MgHg2S2Se (P3m1)

MgHg2S2Se was derived from MgZn2S2Se (P3m1; itself made from ZnS by substitution) by replacing Zn by Hg.

How was it computed?
PBE: plane-wave DFT, gave the structure
SevenNet-0: machine-learned potential, relaxed for itself
r2SCAN+D3(BJ)-ATM: meta-GGA DFT, relaxed for itself

Computing times, on virtual CPUs of a shared Intel Xeon (Granite Rapids) server
Method | k-points | One run
PBE | 8×8×1 | 90 s on 1 CPU
r2SCAN+D3(BJ)-ATM | 8×8×1 | 38 s on 1 CPU
SevenNet-0 | n/a | under 1 s on 1 CPU
One run is the wall time to compute the 12-atom cell from scratch, at fixed geometry with those k-points, plus any analysis of its bands, orbitals and charges, which differs between methods.

Spin-orbit coupling is left out of the properties listed below, though the crystal holds Hg. The formation energy's elemental references include the S8 molecule.

What does the calculation predict?
Method | Band gap (eV) | Formation energy (eV/atom) | Volume per atom (Å³) | Bulk modulus (GPa)
PBE | 0.00 | −0.544 | 26.83 | n/a
SevenNet-0 | n/a | −0.522 | 27.00 | 45
r2SCAN+D3(BJ)-ATM | 0.32 | n/a | 25.72 | n/a

It has no band gap in PBE.

What is known of its stability?
At 0 K, SevenNet-0 finds no imaginary vibration in a supercell of 48 atoms.

Where are the atoms?
Trigonal, P3m1 (No. 156), with a = 4.240 Å, c = 20.675 Å
Mg 1c (2/3, 1/3, 0.8322), 1a (0, 0, 0.3306)
S 1c (2/3, 1/3, 0.9516), 1a (0, 0, 0.8008), 1b (1/3, 2/3, 0.6326), 1b (1/3, 2/3, 0.1183)
Hg 1a (0, 0, 0.6752), 1c (2/3, 1/3, 0.1599), 1b (1/3, 2/3, 0.5081), 1b (1/3, 2/3, 0.9926)
Se 1a (0, 0, 0.4570), 1c (2/3, 1/3, 0.2912)